Relaxed structures: La2CuSbS5

In La2CuSbS5, every Sb atom was replaced by P, As or Bi. Each began in the structure of La2CuSbS5, and the atoms and the lattice relaxed within its symmetry.

La2CuSbS5 (Ima2), relaxed in HSE06:
{"group": "Ima2", "cell": {"a": 13.277, "b": 7.574, "c": 7.695}, "sites": [["Cu", "4a", 0, 0, 0.4629], ["La", "4a", 0, 0, 0.0007], ["La", "4b", 0.25, 0.6363, 0.1121], ["S", "4b", 0.25, 0.0108, 0.0026], ["S", "8c", 0.1029, 0.1591, 0.6717], ["S", "8c", 0.1053, 0.6842, 0.8277], ["Sb", "4b", 0.25, 0.1738, 0.2791]]}

La2CuSbS5 (Ima2), relaxed in PBEsol:
{"group": "Ima2", "cell": {"a": 13.118, "b": 7.455, "c": 7.562}, "sites": [["Cu", "4a", 0, 0, 0.4693], ["La", "4a", 0, 0, 0.0016], ["La", "4b", 0.25, 0.6345, 0.1149], ["S", "4b", 0.25, 0.0112, 0.9966], ["S", "8c", 0.0999, 0.1607, 0.668], ["S", "8c", 0.1056, 0.6766, 0.8238], ["Sb", "4b", 0.25, 0.1727, 0.2901]]}

La2CuSbS5 (Ima2), relaxed in r2SCAN+D4:
{"group": "Ima2", "cell": {"a": 13.262, "b": 7.563, "c": 7.661}, "sites": [["Cu", "4a", 0, 0, 0.4667], ["La", "4a", 0, 0, 0.0015], ["La", "4b", 0.25, 0.6363, 0.1138], ["S", "4b", 0.25, 0.0112, 0.0005], ["S", "8c", 0.1015, 0.1584, 0.6684], ["S", "8c", 0.1045, 0.6806, 0.8279], ["Sb", "4b", 0.25, 0.176, 0.2811]]}

La2CuSbS5 (Ima2), relaxed in HISS:
{"group": "Ima2", "cell": {"a": 13.277, "b": 7.591, "c": 7.705}, "sites": [["Cu", "4a", 0, 0, 0.4594], ["La", "4a", 0, 0, 0.0001], ["La", "4b", 0.25, 0.6359, 0.1118], ["S", "4b", 0.25, 0.0093, 0.0053], ["S", "8c", 0.1043, 0.1595, 0.6726], ["S", "8c", 0.1049, 0.6868, 0.8297], ["Sb", "4b", 0.25, 0.1734, 0.2748]]}

La2CuPS5 (Ima2), unstable to distortion according to a learned potential, relaxed in PBEsol:
{"group": "Ima2", "cell": {"a": 12.818, "b": 7.359, "c": 7.547}, "sites": [["Cu", "4a", 0, 0, 0.4748], ["La", "4a", 0, 0, 0.0103], ["La", "4b", 0.25, 0.6266, 0.1059], ["P", "4b", 0.25, 0.1804, 0.24], ["S", "4b", 0.25, 0.015, 0.0121], ["S", "8c", 0.1033, 0.6882, 0.8292], ["S", "8c", 0.1065, 0.1705, 0.6773]]}

La2CuPS5 (Ima2), unstable to distortion according to a learned potential, relaxed in r2SCAN:
{"group": "Ima2", "cell": {"a": 12.997, "b": 7.542, "c": 7.697}, "sites": [["Cu", "4a", 0, 0, 0.466], ["La", "4a", 0, 0, 0.0111], ["La", "4b", 0.25, 0.6292, 0.1083], ["P", "4b", 0.25, 0.1819, 0.2343], ["S", "4b", 0.25, 0.0128, 0.0187], ["S", "8c", 0.102, 0.6938, 0.8361], ["S", "8c", 0.1106, 0.1691, 0.6728]]}

La2CuPS5 (Ima2), unstable to distortion according to a learned potential, relaxed in HISS:
{"group": "Ima2", "cell": {"a": 13.024, "b": 7.52, "c": 7.692}, "sites": [["Cu", "4a", 0, 0, 0.4519], ["La", "4a", 0, 0, 0.0104], ["La", "4b", 0.25, 0.626, 0.1043], ["P", "4b", 0.25, 0.1762, 0.2388], ["S", "4b", 0.25, 0.0107, 0.0234], ["S", "8c", 0.1028, 0.6997, 0.8353], ["S", "8c", 0.1146, 0.175, 0.6784]]}

La2CuAsS5 (Ima2), unstable to distortion according to a learned potential, relaxed in PBEsol:
{"group": "Ima2", "cell": {"a": 12.923, "b": 7.373, "c": 7.578}, "sites": [["As", "4b", 0.25, 0.1761, 0.2574], ["Cu", "4a", 0, 0, 0.4732], ["La", "4a", 0, 0, 0.0074], ["La", "4b", 0.25, 0.6292, 0.11], ["S", "4b", 0.25, 0.0125, 0.0052], ["S", "8c", 0.1021, 0.165, 0.6744], ["S", "8c", 0.1052, 0.6816, 0.8271]]}

La2CuAsS5 (Ima2), unstable to distortion according to a learned potential, relaxed in r2SCAN:
{"group": "Ima2", "cell": {"a": 13.095, "b": 7.566, "c": 7.72}, "sites": [["As", "4b", 0.25, 0.1798, 0.249], ["Cu", "4a", 0, 0, 0.4665], ["La", "4a", 0, 0, 0.0069], ["La", "4b", 0.25, 0.6324, 0.1122], ["S", "4b", 0.25, 0.0102, 0.0121], ["S", "8c", 0.1034, 0.6884, 0.8345], ["S", "8c", 0.1056, 0.1628, 0.6703]]}

La2CuAsS5 (Ima2), unstable to distortion according to a learned potential, relaxed in HISS:
{"group": "Ima2", "cell": {"a": 13.086, "b": 7.553, "c": 7.714}, "sites": [["As", "4b", 0.25, 0.177, 0.2507], ["Cu", "4a", 0, 0, 0.4565], ["La", "4a", 0, 0, 0.0058], ["La", "4b", 0.25, 0.6314, 0.1095], ["S", "4b", 0.25, 0.0099, 0.0162], ["S", "8c", 0.1041, 0.6939, 0.8342], ["S", "8c", 0.1091, 0.1664, 0.6745]]}

La2CuBiS5 (Ima2), relaxed in PBEsol:
{"group": "Ima2", "cell": {"a": 13.154, "b": 7.53, "c": 7.599}, "sites": [["Bi", "4b", 0.25, 0.1685, 0.3048], ["Cu", "4a", 0, 0, 0.4686], ["La", "4a", 0, 0, 0.9978], ["La", "4b", 0.25, 0.6402, 0.1235], ["S", "4b", 0.25, 0.0061, 0.9922], ["S", "8c", 0.0994, 0.1588, 0.6611], ["S", "8c", 0.1057, 0.6733, 0.8236]]}

La2CuBiS5 (Ima2), relaxed in r2SCAN:
{"group": "Ima2", "cell": {"a": 13.354, "b": 7.654, "c": 7.73}, "sites": [["Bi", "4b", 0.25, 0.1722, 0.2958], ["Cu", "4a", 0, 0, 0.467], ["La", "4a", 0, 0, 0.9963], ["La", "4b", 0.25, 0.6428, 0.1236], ["S", "4b", 0.25, 0.0074, 0.995], ["S", "8c", 0.1008, 0.1557, 0.6617], ["S", "8c", 0.1053, 0.6752, 0.8276]]}

La2CuBiS5 (Ima2), relaxed in r2SCAN+D4:
{"group": "Ima2", "cell": {"a": 13.305, "b": 7.617, "c": 7.691}, "sites": [["Bi", "4b", 0.25, 0.1712, 0.2973], ["Cu", "4a", 0, 0, 0.4679], ["La", "4a", 0, 0, 0.9967], ["La", "4b", 0.25, 0.6421, 0.1234], ["S", "4b", 0.25, 0.0072, 0.9943], ["S", "8c", 0.1005, 0.1568, 0.6617], ["S", "8c", 0.1054, 0.6746, 0.8266]]}

La2CuBiS5 (Ima2), relaxed in HISS:
{"group": "Ima2", "cell": {"a": 13.323, "b": 7.63, "c": 7.727}, "sites": [["Bi", "4b", 0.25, 0.17, 0.2893], ["Cu", "4a", 0, 0, 0.4632], ["La", "4a", 0, 0, 0.9952], ["La", "4b", 0.25, 0.642, 0.1215], ["S", "4b", 0.25, 0.0075, 0.9978], ["S", "8c", 0.1023, 0.1565, 0.6665], ["S", "8c", 0.106, 0.6795, 0.828]]}

La2CuAsS5 (Ima2), held on the lattice of La2CuSbS5, relaxed in HSE06:
{"group": "Ima2", "cell": {"a": 13.282, "b": 7.573, "c": 7.693}, "sites": [["As", "4b", 0.25, 0.1779, 0.2508], ["Cu", "4a", 0, 0, 0.4591], ["La", "4a", 0, 0, 0.0059], ["La", "4b", 0.25, 0.6322, 0.1112], ["S", "4b", 0.25, 0.0092, 0.0141], ["S", "8c", 0.1039, 0.6931, 0.8345], ["S", "8c", 0.1088, 0.1656, 0.6731]]}

La2CuAsS5 (Ima2), held on the lattice of La2CuSbS5, relaxed in PBEsol:
{"group": "Ima2", "cell": {"a": 13.118, "b": 7.455, "c": 7.562}, "sites": [["As", "4b", 0.25, 0.1791, 0.2557], ["Cu", "4a", 0, 0, 0.471], ["La", "4a", 0, 0, 0.0075], ["La", "4b", 0.25, 0.6306, 0.1122], ["S", "4b", 0.25, 0.0112, 0.0065], ["S", "8c", 0.1035, 0.1648, 0.6722], ["S", "8c", 0.1043, 0.684, 0.8295]]}

La2CuAsS5 (Ima2), held on the lattice of La2CuSbS5, relaxed in r2SCAN:
{"group": "Ima2", "cell": {"a": 13.301, "b": 7.607, "c": 7.707}, "sites": [["As", "4b", 0.25, 0.1805, 0.2479], ["Cu", "4a", 0, 0, 0.4644], ["La", "4a", 0, 0, 0.0066], ["La", "4b", 0.25, 0.633, 0.114], ["S", "4b", 0.25, 0.0087, 0.0128], ["S", "8c", 0.1028, 0.6898, 0.8364], ["S", "8c", 0.1072, 0.1632, 0.6689]]}

La2CuAsS5 (Ima2), held on the lattice of La2CuSbS5, relaxed in HISS:
{"group": "Ima2", "cell": {"a": 13.279, "b": 7.591, "c": 7.705}, "sites": [["As", "4b", 0.25, 0.1768, 0.2505], ["Cu", "4a", 0, 0, 0.4514], ["La", "4a", 0, 0, 0.0051], ["La", "4b", 0.25, 0.6315, 0.1114], ["S", "4b", 0.25, 0.0082, 0.0173], ["S", "8c", 0.1037, 0.6955, 0.8363], ["S", "8c", 0.1108, 0.1672, 0.6739]]}
